Orthorhombic Zr2Sn from first principles

Zr2Sn was built from Zr2Si (I4/mcm) by replacing Si by Sn, then relaxing it anew from a structure of space group Pnma.

r2SCAN: meta-GGA DFT (VASP), gave the structure
PBEsol: plane-wave DFT (VASP), relaxed for itself
PET-MAD-S 1.6: machine-learned potential, relaxed for itself
OFR2: meta-GGA DFT (VASP), relaxed for itself

Computing times, on virtual CPUs of a shared Intel Xeon server
Method | k-points | One run
r2SCAN (VASP) | 5×7×4 | not given
r2SCAN (GPAW) | 5×7×4 | 34 min on 8 CPUs
PBEsol (VASP) | 5×7×4 | not given
OFR2 (VASP) | 5×7×4 | not given
PET-MAD-S 1.6 | n/a | under 1 s on 1 CPU
One run is the wall time to compute the 12-atom cell from scratch, at fixed geometry with those k-points, plus any analysis of its bands, orbitals and charges, which differs between methods.

OFR2 is an orbital-free form of r2SCAN, made for metals, which takes the density's Laplacian in place of the kinetic energy density. The density of states is a broadened average over interpolated bands, and can be 20% or more from the value at the Fermi level itself.

data_Zr2Sn
_symmetry_space_group_name_H-M 'Pnma'
_symmetry_Int_Tables_number 62
_cell_length_a 5.995
_cell_length_b 4.849
_cell_length_c 9.224
_cell_angle_alpha 90
_cell_angle_beta 90
_cell_angle_gamma 90
loop_
_atom_site_label
_atom_site_fract_x
_atom_site_fract_y
_atom_site_fract_z
Sn1 0.1739 0.25 0.1341
Zr1 0.1098 0.25 0.8036
Zr2 0.1513 0.25 0.4639

At 0 K, PET-MAD-S 1.6 finds no imaginary vibration in a supercell of 48 atoms. In r2SCAN another structure, of space group P63/mmc, lies 5 meV/atom lower.

Property | Method and value
Formation energy (eV/atom) | r2SCAN gives −0.536, PBEsol gives −0.556, PET-MAD-S 1.6 gives −0.538, OFR2 gives −0.527
Volume per atom (Å³) | r2SCAN gives 22.34, PBEsol gives 21.64, PET-MAD-S 1.6 gives 22.42, OFR2 gives 21.88
Bulk modulus (GPa) | PET-MAD-S 1.6 gives 105
Density of states within 0.4 eV of E_F (states/eV per atom) | r2SCAN gives 0.81, PBEsol gives 0.87, OFR2 gives 0.85

It has no band gap in r2SCAN, and the states at the Fermi level are mainly Zr d.